Relaxed structures from a DFT study of H on Se's site in WSe2 (P63/mmc)

They can include metastable forms and reference structures, such as a clean host or a free molecule. Learned potentials proposed many of the starting structures, and made any amorphous part.

A periodic cell (HSe35W18, charge +1), relaxed in r2SCAN+rVV10:
54
Lattice="9.9001 0 0 4.95 8.5737 0 0 0 13.1509" pbc="T T T"
Se 1.658 0.949 1.623
Se 8.25 0.95 1.623
Se 4.954 0.951 1.627
Se 3.306 3.81 1.626
Se 6.602 3.81 1.626
Se 9.904 3.812 1.623
Se 4.954 6.667 1.626
Se 8.255 6.669 1.628
Se 11.553 6.668 1.627
W 3.297 1.898 3.284
W 6.597 1.899 3.285
W 9.897 1.897 3.276
W 4.948 4.756 3.287
W 8.247 4.755 3.284
W 11.546 4.755 3.284
W 6.596 7.614 3.285
W 9.898 7.614 3.288
W 13.198 7.614 3.286
Se 1.651 0.954 4.938
Se 4.954 0.953 4.944
Se 8.257 0.954 4.939
Se 3.303 3.809 4.943
Se 6.606 3.808 4.944
Se 9.904 3.804 4.939
Se 4.954 6.669 4.944
Se 8.253 6.666 4.944
Se 11.556 6.666 4.944
Se 9.898 7.617 8.137
Se 3.235 1.895 8.175
Se 6.658 1.902 8.18
Se 8.28 4.711 8.166
Se 11.512 4.707 8.171
Se 4.946 4.757 8.197
Se 6.57 7.666 8.167
Se 13.23 7.664 8.176
H 9.895 1.906 8.939
W 4.95 0.953 9.8
W 3.267 3.792 9.838
W 6.645 3.799 9.833
W 4.961 6.708 9.833
W 8.257 6.67 9.804
W 11.552 6.665 9.8
W 1.588 0.978 9.867
W 8.327 0.989 9.863
W 9.897 3.745 9.868
Se 3.283 1.877 11.492
Se 6.612 1.873 11.483
Se 4.954 4.762 11.472
Se 8.274 4.769 11.497
Se 11.522 4.758 11.494
Se 6.622 7.632 11.496
Se 9.902 7.619 11.461
Se 13.179 7.638 11.485
Se 9.898 1.899 11.594

A periodic cell (HSe35W18, charge -1), relaxed in r2SCAN+rVV10:
54
Lattice="9.9001 0 0 4.95 8.5737 0 0 0 13.1509" pbc="T T T"
Se 1.651 0.955 1.608
Se 4.947 0.957 1.61
Se 8.242 0.957 1.605
Se 3.295 3.816 1.609
Se 6.594 3.818 1.609
Se 9.896 3.82 1.607
Se 4.946 6.674 1.61
Se 8.25 6.675 1.612
Se 11.549 6.674 1.605
W 3.291 1.906 3.274
W 6.593 1.907 3.272
W 9.892 1.906 3.263
W 4.94 4.764 3.275
W 8.242 4.764 3.273
W 11.541 4.766 3.273
W 6.592 7.623 3.275
W 9.897 7.621 3.275
W 13.192 7.623 3.272
Se 1.64 0.962 4.936
Se 4.948 0.959 4.937
Se 8.251 0.961 4.934
Se 3.293 3.815 4.94
Se 6.596 3.816 4.934
Se 9.897 3.81 4.935
Se 4.945 6.675 4.939
Se 8.248 6.673 4.937
Se 11.551 6.673 4.94
Se 6.642 1.965 8.13
Se 8.223 4.711 8.133
Se 6.59 7.646 8.148
Se 9.926 7.616 8.142
Se 3.238 1.874 8.171
Se 11.456 4.679 8.193
Se 4.917 4.766 8.158
Se 13.254 7.74 8.199
H 10.176 1.59 8.895
W 4.969 0.961 9.798
W 8.328 1.175 9.82
W 3.282 3.789 9.81
W 6.581 3.833 9.829
W 4.996 6.674 9.817
W 8.261 6.664 9.799
W 11.567 6.671 9.804
W 1.631 0.908 9.894
W 9.756 3.71 9.859
Se 11.503 4.743 11.444
Se 9.928 7.615 11.446
Se 13.21 7.691 11.421
Se 3.323 1.894 11.484
Se 6.604 1.9 11.476
Se 4.909 4.77 11.485
Se 8.246 4.781 11.493
Se 6.625 7.577 11.503
Se 9.933 1.898 11.596

A periodic cell (HSe35W18, charge -1, atomic moments summing to 1.8 μB), relaxed in r2SCAN+rVV10:
54
Lattice="9.9001 0 0 4.95 8.5737 0 0 0 13.1509" pbc="T T T"
Se 1.658 0.949 1.622
Se 8.25 0.949 1.622
Se 4.954 0.951 1.626
Se 3.304 3.811 1.626
Se 6.602 3.81 1.627
Se 9.904 3.814 1.623
Se 4.954 6.665 1.628
Se 8.256 6.668 1.627
Se 11.554 6.668 1.624
W 3.297 1.899 3.286
W 6.598 1.898 3.287
W 9.898 1.897 3.276
W 4.947 4.755 3.291
W 8.247 4.756 3.288
W 11.548 4.758 3.287
W 6.598 7.614 3.287
W 9.899 7.614 3.289
W 13.197 7.615 3.287
Se 1.65 0.954 4.944
Se 8.258 0.954 4.945
Se 9.905 3.806 4.945
Se 8.253 6.667 4.95
Se 4.954 0.953 4.95
Se 3.301 3.808 4.952
Se 6.606 3.807 4.951
Se 4.954 6.669 4.95
Se 11.556 6.668 4.952
Se 3.216 1.885 8.188
Se 6.644 1.886 8.183
Se 8.262 4.698 8.185
Se 11.494 4.696 8.187
Se 4.936 4.752 8.196
Se 9.881 7.606 8.17
Se 6.553 7.656 8.183
Se 13.21 7.663 8.182
H 9.885 1.893 8.996
W 4.938 0.951 9.822
W 3.276 3.796 9.837
W 6.606 3.789 9.842
W 4.937 6.682 9.842
W 8.231 6.656 9.825
W 11.545 6.656 9.822
W 1.584 0.961 9.886
W 8.289 0.972 9.886
W 9.882 3.749 9.888
Se 3.282 1.885 11.496
Se 6.578 1.878 11.502
Se 4.934 4.751 11.485
Se 8.233 4.76 11.503
Se 11.53 4.753 11.499
Se 6.593 7.603 11.503
Se 9.885 7.608 11.468
Se 13.168 7.61 11.502
Se 9.88 1.89 11.596

A periodic cell (HSe35W18, atomic moments summing to 0.9 μB), relaxed in r2SCAN+rVV10:
54
Lattice="9.9001 0 0 4.95 8.5737 0 0 0 13.1509" pbc="T T T"
Se 1.655 0.952 1.605
Se 4.951 0.954 1.609
Se 8.247 0.952 1.604
Se 3.301 3.813 1.609
Se 6.599 3.813 1.609
Se 9.901 3.816 1.605
Se 4.951 6.669 1.609
Se 8.253 6.671 1.611
Se 11.551 6.67 1.608
W 3.294 1.901 3.268
W 6.595 1.901 3.268
W 9.894 1.9 3.259
W 4.944 4.759 3.271
W 8.245 4.758 3.268
W 11.544 4.759 3.268
W 6.594 7.617 3.269
W 9.896 7.616 3.271
W 13.194 7.617 3.268
Se 1.647 0.957 4.925
Se 4.952 0.956 4.929
Se 8.255 0.956 4.924
Se 3.299 3.811 4.93
Se 6.602 3.811 4.928
Se 9.901 3.807 4.924
Se 4.95 6.672 4.93
Se 8.251 6.669 4.929
Se 11.553 6.669 4.93
Se 8.252 4.716 8.145
Se 9.904 7.619 8.139
Se 3.233 1.883 8.173
Se 6.652 1.927 8.159
Se 11.488 4.7 8.179
Se 4.939 4.761 8.176
Se 6.579 7.66 8.158
Se 13.241 7.695 8.184
H 9.981 1.835 8.949
W 4.959 0.958 9.798
W 8.329 1.063 9.839
W 3.281 3.794 9.817
W 6.622 3.815 9.827
W 4.976 6.692 9.822
W 8.257 6.664 9.799
W 11.559 6.671 9.796
W 1.617 0.94 9.887
W 9.831 3.736 9.857
Se 9.911 7.618 11.449
Se 3.308 1.891 11.486
Se 6.611 1.884 11.474
Se 4.936 4.764 11.471
Se 8.263 4.772 11.493
Se 11.519 4.753 11.46
Se 6.621 7.601 11.5
Se 13.192 7.657 11.451
Se 9.913 1.901 11.588

A periodic cell (HSe35W18, atomic moments summing to 0.9 μB), relaxed in r2SCAN+rVV10:
54
Lattice="9.9001 0 0 4.95 8.5737 0 0 0 13.1509" pbc="T T T"
Se 1.649 0.961 1.627
Se 4.944 0.963 1.63
Se 8.242 0.961 1.626
Se 3.296 3.821 1.631
Se 6.592 3.821 1.631
Se 9.894 3.825 1.626
Se 4.945 6.676 1.632
Se 8.246 6.681 1.632
Se 11.544 6.681 1.631
W 3.288 1.909 3.291
W 6.589 1.909 3.29
W 9.888 1.91 3.279
W 4.938 4.766 3.294
W 8.238 4.767 3.289
W 11.538 4.768 3.289
W 6.587 7.626 3.29
W 9.889 7.627 3.292
W 13.188 7.626 3.29
Se 1.639 0.965 4.945
Se 8.249 0.966 4.945
Se 9.896 3.816 4.945
Se 8.244 6.678 4.95
Se 4.946 0.964 4.951
Se 3.292 3.82 4.952
Se 6.598 3.818 4.952
Se 4.944 6.679 4.95
Se 11.546 6.678 4.95
Se 3.227 1.914 8.199
Se 6.687 1.923 8.207
Se 11.502 4.742 8.208
Se 4.95 4.773 8.204
Se 8.287 4.751 8.197
Se 6.571 7.647 8.168
Se 9.904 7.644 8.177
Se 13.242 7.652 8.179
H 9.922 1.426 8.833
W 4.958 0.986 9.825
W 3.279 3.828 9.847
W 8.247 6.703 9.838
W 11.569 6.696 9.836
W 1.554 0.956 9.861
W 8.378 0.968 9.857
W 6.642 3.842 9.851
W 9.888 3.876 9.946
W 4.965 6.705 9.854
Se 3.275 1.903 11.485
Se 6.633 1.899 11.482
Se 4.953 4.768 11.497
Se 8.232 4.828 11.549
Se 11.572 4.816 11.542
Se 6.607 7.658 11.517
Se 9.907 7.657 11.482
Se 13.2 7.662 11.51
Se 9.903 1.955 11.578

A periodic cell (HSe35W18, atomic moments summing to 0.9 μB), relaxed in r2SCAN+rVV10:
54
Lattice="9.9001 0 0 4.95 8.5737 0 0 0 13.1509" pbc="T T T"
Se 1.662 0.935 1.598
Se 4.958 0.936 1.603
Se 8.254 0.936 1.597
Se 3.309 3.797 1.602
Se 6.606 3.798 1.603
Se 9.908 3.799 1.599
Se 4.957 6.653 1.602
Se 8.26 6.653 1.603
Se 11.558 6.653 1.601
W 3.301 1.885 3.261
W 6.602 1.884 3.261
W 9.901 1.883 3.252
W 4.95 4.743 3.264
W 8.252 4.742 3.262
W 11.551 4.742 3.262
W 6.601 7.599 3.261
W 9.902 7.599 3.264
W 13.201 7.601 3.262
Se 1.654 0.939 4.916
Se 4.958 0.939 4.922
Se 8.261 0.939 4.916
Se 3.307 3.795 4.923
Se 6.609 3.794 4.922
Se 9.909 3.789 4.918
Se 4.958 6.656 4.923
Se 8.258 6.652 4.923
Se 11.56 6.653 4.923
Se 6.641 1.947 8.144
Se 8.268 4.738 8.144
Se 9.91 7.64 8.135
Se 3.259 1.925 8.157
Se 11.517 4.717 8.16
Se 4.954 4.795 8.178
Se 6.596 7.718 8.173
Se 13.231 7.725 8.176
H 9.675 2.015 8.889
W 4.968 0.987 9.796
W 9.885 3.724 9.822
W 3.292 3.816 9.818
W 6.634 3.824 9.821
W 4.974 6.737 9.812
W 8.271 6.686 9.796
W 11.566 6.688 9.788
W 1.676 1.015 9.892
W 8.278 1.077 9.852
Se 9.918 7.633 11.444
Se 3.335 1.921 11.504
Se 6.599 1.918 11.495
Se 4.955 4.804 11.457
Se 8.292 4.777 11.467
Se 11.522 4.769 11.453
Se 6.634 7.634 11.487
Se 13.192 7.667 11.457
Se 9.916 1.908 11.564

A periodic cell (HSe35W18, charge -1), relaxed in r2SCAN+rVV10:
54
Lattice="9.9001 0 0 4.95 8.5737 0 0 0 13.1509" pbc="T T T"
Se 1.639 0.959 1.576
Se 4.936 0.961 1.58
Se 8.23 0.961 1.574
Se 3.284 3.822 1.579
Se 6.582 3.823 1.58
Se 9.884 3.825 1.576
Se 4.934 6.678 1.58
Se 8.238 6.679 1.581
Se 11.536 6.678 1.574
W 3.277 1.909 3.24
W 6.579 1.91 3.24
W 9.878 1.908 3.23
W 4.926 4.767 3.244
W 8.228 4.768 3.241
W 11.528 4.77 3.239
W 6.578 7.625 3.241
W 9.882 7.623 3.243
W 13.177 7.625 3.239
Se 1.63 0.966 4.898
Se 4.935 0.963 4.902
Se 8.238 0.964 4.897
Se 3.28 3.819 4.905
Se 6.585 3.82 4.902
Se 9.886 3.816 4.897
Se 4.934 6.681 4.905
Se 8.235 6.678 4.903
Se 11.539 6.677 4.905
Se 6.601 1.93 8.11
Se 4.895 4.736 8.143
Se 8.189 4.671 8.107
Se 6.565 7.639 8.141
Se 9.898 7.575 8.121
Se 3.219 1.84 8.15
Se 11.434 4.636 8.178
Se 13.217 7.714 8.187
H 10.152 1.696 8.907
W 4.942 0.924 9.779
W 8.274 1.145 9.812
W 9.727 3.643 9.813
W 3.269 3.748 9.793
W 6.555 3.793 9.808
W 8.237 6.625 9.772
W 11.542 6.632 9.782
W 4.965 6.651 9.793
W 1.63 0.906 9.884
Se 11.462 4.691 11.405
Se 9.897 7.571 11.42
Se 13.176 7.657 11.399
Se 3.31 1.864 11.477
Se 6.564 1.866 11.464
Se 4.886 4.745 11.461
Se 8.229 4.736 11.455
Se 6.6 7.545 11.471
Se 9.899 1.856 11.576

A periodic cell (HSe35W18, charge -1), relaxed in r2SCAN+rVV10:
54
Lattice="9.9001 0 0 4.95 8.5737 0 0 0 13.1509" pbc="T T T"
Se 1.668 0.948 1.625
Se 4.963 0.948 1.632
Se 8.259 0.95 1.626
Se 3.315 3.811 1.63
Se 6.612 3.812 1.63
Se 9.914 3.812 1.627
Se 4.962 6.666 1.63
Se 8.265 6.665 1.629
Se 11.564 6.666 1.629
W 3.307 1.898 3.29
W 6.608 1.899 3.291
W 9.907 1.897 3.281
W 4.957 4.755 3.295
W 8.258 4.755 3.292
W 11.559 4.756 3.291
W 6.608 7.612 3.29
W 9.908 7.61 3.294
W 13.206 7.615 3.292
Se 1.66 0.953 4.947
Se 8.267 0.955 4.949
Se 9.915 3.804 4.949
Se 4.963 0.951 4.953
Se 3.312 3.807 4.955
Se 6.616 3.808 4.955
Se 4.963 6.67 4.955
Se 8.262 6.665 4.955
Se 11.566 6.666 4.956
Se 3.278 1.914 8.172
Se 6.619 1.897 8.161
Se 8.33 4.659 8.21
Se 11.59 4.671 8.155
Se 4.985 4.775 8.209
Se 9.913 7.59 8.175
Se 6.613 7.719 8.216
Se 13.221 7.692 8.198
H 9.368 1.946 8.854
W 4.973 0.952 9.832
W 10.035 3.617 9.822
W 6.625 3.758 9.849
W 8.274 6.645 9.832
W 11.584 6.638 9.819
W 4.976 6.718 9.836
W 8.218 1.023 9.901
W 1.703 1.054 9.918
W 3.332 3.788 9.853
Se 3.354 1.887 11.544
Se 6.569 1.898 11.547
Se 8.338 4.7 11.452
Se 11.549 4.727 11.483
Se 4.987 4.786 11.485
Se 6.645 7.624 11.495
Se 9.92 7.58 11.466
Se 13.195 7.607 11.499
Se 9.91 1.847 11.582

A periodic cell (HSe75W38, charge +1), relaxed in r2SCAN+rVV10:
114
Lattice="-11.5501 -8.5737 0 -13.2001 5.7158 0 -6.6001 0 -13.1509" pbc="T T T"
Se -16.499 -7.622 -11.542
Se -24.751 -4.762 -11.529
Se -21.451 -4.763 -11.535
Se -18.15 -4.761 -11.542
Se -14.85 -4.763 -11.537
Se -26.4 -1.905 -11.534
Se -23.101 -1.905 -11.534
Se -19.8 -1.904 -11.536
Se -16.5 -1.905 -11.534
Se -13.201 -1.905 -11.532
Se -9.902 -1.906 -11.535
Se -24.751 0.952 -11.535
Se -21.451 0.952 -11.536
Se -18.151 0.953 -11.534
Se -14.851 0.952 -11.528
Se -11.55 0.952 -11.53
Se -8.253 0.951 -11.541
Se -19.801 3.81 -11.537
Se -16.5 3.811 -11.533
W -18.151 -6.668 -9.884
W -14.852 -6.669 -9.874
W -26.402 -3.809 -9.869
W -23.1 -3.81 -9.87
W -19.799 -3.811 -9.875
W -16.502 -3.812 -9.874
W -13.201 -3.811 -9.871
W -24.751 -0.952 -9.87
W -21.45 -0.953 -9.872
W -18.151 -0.953 -9.871
W -14.851 -0.954 -9.868
W -11.55 -0.953 -9.869
W -8.25 -0.951 -9.874
W -23.1 1.905 -9.871
W -19.801 1.906 -9.872
W -16.502 1.906 -9.869
W -13.2 1.906 -9.867
W -9.898 1.905 -9.872
W -18.152 4.765 -9.874
Se -16.507 -7.617 -8.214
Se -21.447 -4.764 -8.21
Se -18.151 -4.77 -8.214
Se -14.852 -4.765 -8.21
Se -11.55 -4.763 -8.208
Se -26.403 -1.903 -8.208
Se -23.1 -1.905 -8.208
Se -19.8 -1.908 -8.21
Se -16.502 -1.909 -8.208
Se -13.2 -1.907 -8.207
Se -9.897 -1.904 -8.209
Se -21.45 0.953 -8.209
Se -18.152 0.953 -8.209
Se -14.851 0.953 -8.206
Se -11.547 0.953 -8.207
Se -8.244 0.956 -8.213
Se -19.801 3.813 -8.211
Se -16.504 3.813 -8.208
Se -13.2 3.812 -8.206
Se -14.935 -6.673 -4.955
Se -11.562 -6.671 -4.983
Se -19.755 -3.88 -4.957
Se -16.548 -3.879 -4.958
Se -23.072 -3.828 -4.972
Se -13.23 -3.828 -4.972
Se -9.899 -3.802 -4.983
Se -21.446 -0.961 -4.984
Se -18.156 -0.953 -4.988
Se -14.861 -0.964 -4.988
Se -11.548 -0.955 -4.988
Se -8.217 -0.881 -4.957
Se -4.988 -0.879 -4.958
Se -19.802 1.939 -4.972
Se -16.508 1.92 -4.988
Se -13.187 1.902 -4.988
Se -9.818 1.898 -4.96
Se -14.852 4.766 -4.987
H -6.604 1.903 -4.179
W -13.221 -7.621 -3.324
W -21.41 -4.788 -3.298
W -18.15 -4.849 -3.253
W -14.892 -4.784 -3.297
W -11.556 -4.765 -3.322
W -8.25 -4.76 -3.324
W -23.099 -1.909 -3.323
W -19.793 -1.921 -3.323
W -16.515 -1.922 -3.325
W -13.208 -1.908 -3.325
W -9.892 -1.889 -3.322
W -6.602 -1.86 -3.297
W -18.151 0.959 -3.324
W -14.851 0.952 -3.33
W -11.53 0.95 -3.326
W -8.178 0.994 -3.254
W -5.025 0.996 -3.251
W -16.51 3.83 -3.325
W -13.195 3.805 -3.325
Se -11.556 -6.673 -1.661
Se -23.093 -3.817 -1.659
Se -13.21 -3.814 -1.658
Se -9.901 -3.805 -1.663
Se -6.6 -3.802 -1.659
Se -21.447 -0.955 -1.662
Se -18.154 -0.952 -1.662
Se -14.861 -0.954 -1.666
Se -11.552 -0.953 -1.662
Se -16.498 1.914 -1.665
Se -13.195 1.898 -1.666
Se -14.85 4.764 -1.662
Se -14.867 -6.689 -1.63
Se -19.774 -3.814 -1.63
Se -16.529 -3.812 -1.63
Se -8.261 -0.929 -1.629
Se -4.939 -0.928 -1.631
Se -9.885 1.882 -1.63
Se -6.602 1.905 -1.514

A periodic cell (HSe75W38, charge -1), relaxed in r2SCAN+rVV10:
114
Lattice="-11.5501 -8.5737 0 -13.2001 5.7158 0 -6.6001 0 -13.1509" pbc="T T T"
Se -16.5 -7.622 -11.543
Se -24.754 -4.762 -11.537
Se -21.454 -4.763 -11.543
Se -18.152 -4.761 -11.546
Se -14.852 -4.763 -11.539
Se -26.403 -1.904 -11.537
Se -23.103 -1.905 -11.541
Se -19.801 -1.904 -11.542
Se -16.501 -1.905 -11.541
Se -13.204 -1.906 -11.536
Se -9.901 -1.907 -11.538
Se -24.752 0.953 -11.538
Se -21.452 0.953 -11.539
Se -18.152 0.953 -11.538
Se -14.854 0.951 -11.535
Se -11.552 0.95 -11.536
Se -8.253 0.951 -11.544
Se -19.802 3.81 -11.539
Se -16.503 3.81 -11.536
W -18.152 -6.668 -9.883
W -14.855 -6.668 -9.873
W -26.404 -3.809 -9.872
W -23.102 -3.81 -9.875
W -19.802 -3.811 -9.878
W -16.504 -3.812 -9.875
W -13.203 -3.812 -9.871
W -24.752 -0.953 -9.873
W -21.452 -0.953 -9.875
W -18.151 -0.953 -9.874
W -14.853 -0.954 -9.871
W -11.551 -0.954 -9.871
W -8.251 -0.951 -9.874
W -23.101 1.905 -9.872
W -19.802 1.906 -9.873
W -16.503 1.905 -9.871
W -13.202 1.905 -9.872
W -9.9 1.906 -9.876
W -18.154 4.765 -9.873
Se -16.509 -7.618 -8.209
Se -21.451 -4.763 -8.212
Se -18.155 -4.768 -8.213
Se -14.856 -4.764 -8.206
Se -11.552 -4.764 -8.207
Se -26.404 -1.904 -8.207
Se -23.102 -1.906 -8.209
Se -19.802 -1.908 -8.211
Se -16.504 -1.909 -8.207
Se -13.202 -1.907 -8.206
Se -9.899 -1.904 -8.207
Se -21.452 0.951 -8.208
Se -18.153 0.951 -8.207
Se -14.852 0.952 -8.206
Se -11.549 0.954 -8.208
Se -8.248 0.957 -8.212
Se -19.803 3.812 -8.207
Se -16.504 3.812 -8.207
Se -13.202 3.812 -8.208
Se -11.573 -6.664 -4.977
Se -19.818 -3.877 -4.984
Se -23.103 -3.809 -4.967
Se -13.235 -3.825 -4.978
Se -9.896 -3.79 -4.994
Se -21.454 -0.96 -4.98
Se -18.158 -0.966 -4.984
Se -14.865 -0.974 -4.998
Se -11.534 -0.944 -4.99
Se -4.969 -0.9 -4.959
Se -19.806 1.932 -4.979
Se -16.509 1.914 -4.98
Se -13.189 1.908 -4.985
Se -9.834 1.965 -4.988
Se -14.861 4.769 -4.971
Se -14.938 -6.699 -4.94
Se -16.614 -3.917 -4.913
Se -8.197 -0.815 -4.919
H -6.302 1.592 -4.203
W -13.22 -7.62 -3.303
W -14.874 -4.798 -3.301
W -8.257 -4.754 -3.326
W -21.458 -4.748 -3.281
W -11.554 -4.75 -3.325
W -23.113 -1.9 -3.315
W -19.806 -1.925 -3.319
W -16.513 -1.918 -3.319
W -13.207 -1.903 -3.333
W -9.888 -1.89 -3.323
W -6.565 -1.888 -3.296
W -14.85 0.94 -3.332
W -18.163 0.951 -3.324
W -11.525 0.964 -3.329
W -8.182 1.161 -3.276
W -16.512 3.819 -3.307
W -13.207 3.811 -3.314
W -18.312 -4.868 -3.238
W -4.974 0.917 -3.201
Se -11.558 -6.652 -1.656
Se -16.548 -3.833 -1.661
Se -13.214 -3.804 -1.664
Se -9.899 -3.792 -1.662
Se -6.609 -3.811 -1.653
Se -18.153 -0.958 -1.665
Se -14.855 -0.964 -1.665
Se -21.454 -0.944 -1.663
Se -11.543 -0.948 -1.675
Se -8.244 -0.885 -1.677
Se -16.497 1.891 -1.666
Se -13.197 1.891 -1.667
Se -14.834 -6.664 -1.606
Se -23.126 -3.796 -1.636
Se -19.815 -3.784 -1.602
Se -4.941 -0.997 -1.591
Se -9.902 1.899 -1.628
Se -14.854 4.76 -1.646
Se -6.577 1.903 -1.503

A periodic cell (HSe75W38, atomic moments summing to 0.9 μB), relaxed in r2SCAN+rVV10:
114
Lattice="-11.5501 -8.5737 0 -13.2001 5.7158 0 -6.6001 0 -13.1509" pbc="T T T"
Se -16.498 -7.622 -11.54
Se -24.751 -4.762 -11.531
Se -21.452 -4.763 -11.537
Se -18.15 -4.761 -11.541
Se -14.851 -4.764 -11.535
Se -26.401 -1.905 -11.533
Se -23.101 -1.905 -11.535
Se -19.8 -1.905 -11.536
Se -16.5 -1.905 -11.534
Se -13.202 -1.906 -11.532
Se -9.901 -1.906 -11.534
Se -24.751 0.952 -11.534
Se -21.451 0.952 -11.535
Se -18.15 0.953 -11.533
Se -14.851 0.951 -11.529
Se -11.55 0.951 -11.532
Se -8.252 0.951 -11.541
Se -19.801 3.81 -11.536
Se -16.501 3.81 -11.532
W -18.151 -6.669 -9.882
W -14.853 -6.669 -9.871
W -26.401 -3.809 -9.868
W -23.1 -3.81 -9.871
W -19.8 -3.812 -9.874
W -16.502 -3.812 -9.872
W -13.201 -3.812 -9.869
W -24.751 -0.953 -9.87
W -21.45 -0.953 -9.872
W -18.15 -0.953 -9.871
W -14.851 -0.954 -9.867
W -11.55 -0.954 -9.869
W -8.25 -0.951 -9.873
W -23.1 1.905 -9.87
W -19.801 1.906 -9.871
W -16.501 1.906 -9.868
W -13.2 1.905 -9.868
W -9.898 1.906 -9.873
W -18.152 4.765 -9.871
Se -16.507 -7.617 -8.209
Se -21.448 -4.764 -8.21
Se -18.152 -4.77 -8.212
Se -14.853 -4.765 -8.206
Se -11.55 -4.763 -8.207
Se -26.403 -1.904 -8.206
Se -23.1 -1.905 -8.208
Se -19.8 -1.908 -8.209
Se -16.502 -1.909 -8.206
Se -13.2 -1.907 -8.205
Se -9.897 -1.904 -8.207
Se -21.45 0.952 -8.208
Se -18.152 0.952 -8.207
Se -14.85 0.952 -8.205
Se -11.547 0.953 -8.207
Se -8.245 0.956 -8.212
Se -19.801 3.812 -8.208
Se -16.503 3.813 -8.206
Se -13.2 3.812 -8.206
Se -11.56 -6.665 -4.978
Se -19.775 -3.872 -4.972
Se -23.077 -3.817 -4.969
Se -13.221 -3.823 -4.974
Se -9.888 -3.794 -4.986
Se -21.441 -0.957 -4.981
Se -18.148 -0.956 -4.984
Se -14.855 -0.967 -4.99
Se -11.533 -0.946 -4.99
Se -4.973 -0.885 -4.956
Se -19.794 1.936 -4.973
Se -16.499 1.921 -4.981
Se -13.179 1.907 -4.985
Se -9.813 1.926 -4.969
Se -14.85 4.771 -4.975
Se -14.932 -6.685 -4.942
Se -16.567 -3.891 -4.938
Se -8.197 -0.857 -4.945
H -6.538 1.873 -4.145
W -13.211 -7.618 -3.309
W -21.419 -4.767 -3.293
W -14.871 -4.783 -3.299
W -11.546 -4.755 -3.322
W -8.242 -4.756 -3.324
W -23.096 -1.902 -3.319
W -19.791 -1.923 -3.321
W -16.508 -1.919 -3.321
W -13.197 -1.904 -3.328
W -9.882 -1.883 -3.325
W -6.58 -1.873 -3.296
W -14.841 0.948 -3.33
W -18.146 0.957 -3.322
W -11.516 0.959 -3.328
W -8.159 1.057 -3.268
W -16.503 3.827 -3.311
W -13.191 3.81 -3.319
W -18.219 -4.849 -3.247
W -4.99 0.951 -3.215
Se -11.547 -6.66 -1.657
Se -23.097 -3.806 -1.65
Se -13.201 -3.806 -1.66
Se -9.89 -3.795 -1.664
Se -6.595 -3.806 -1.655
Se -18.145 -0.953 -1.661
Se -14.85 -0.958 -1.666
Se -21.442 -0.948 -1.662
Se -11.539 -0.947 -1.668
Se -8.244 -0.911 -1.651
Se -16.488 1.905 -1.664
Se -13.185 1.898 -1.667
Se -14.842 4.765 -1.653
Se -14.838 -6.668 -1.615
Se -19.785 -3.798 -1.615
Se -16.522 -3.819 -1.644
Se -4.932 -0.965 -1.604
Se -9.875 1.891 -1.635
Se -6.578 1.908 -1.506

A periodic cell (HSe35W18, charge -1), relaxed in r2SCAN+rVV10:
54
Lattice="9.9001 0 0 4.95 8.5737 0 0 0 13.1509" pbc="T T T"
Se 1.649 0.944 1.627
Se 4.946 0.945 1.632
Se 8.242 0.946 1.627
Se 3.297 3.806 1.632
Se 6.596 3.807 1.632
Se 9.895 3.809 1.63
Se 4.947 6.661 1.633
Se 8.245 6.662 1.631
Se 11.543 6.663 1.631
W 3.289 1.894 3.292
W 6.59 1.894 3.293
W 9.89 1.893 3.284
W 4.94 4.749 3.297
W 8.239 4.752 3.295
W 11.54 4.753 3.292
W 6.59 7.611 3.293
W 9.888 7.607 3.296
W 13.188 7.611 3.292
Se 1.643 0.949 4.95
Se 4.946 0.947 4.956
Se 8.249 0.948 4.951
Se 3.295 3.804 4.956
Se 6.598 3.801 4.958
Se 9.898 3.8 4.952
Se 4.945 6.664 4.955
Se 8.243 6.662 4.958
Se 11.548 6.663 4.956
Se 3.256 1.915 8.166
Se 6.647 1.85 8.194
Se 8.273 4.666 8.206
Se 11.54 4.715 8.161
Se 4.947 4.757 8.217
Se 9.867 7.599 8.167
Se 6.522 7.685 8.206
Se 13.179 7.672 8.188
H 10.323 2.155 8.791
W 4.928 0.945 9.828
W 1.575 1.085 9.834
W 9.982 3.691 9.838
W 3.275 3.795 9.849
W 11.532 6.644 9.828
W 8.224 6.655 9.813
W 6.596 3.738 9.853
W 4.88 6.695 9.856
W 8.214 0.912 9.959
Se 3.256 1.877 11.498
Se 6.531 1.866 11.548
Se 8.266 4.728 11.463
Se 11.511 4.735 11.504
Se 4.944 4.753 11.487
Se 9.851 7.59 11.47
Se 6.577 7.651 11.46
Se 9.853 1.876 11.582
Se 13.128 7.568 11.551
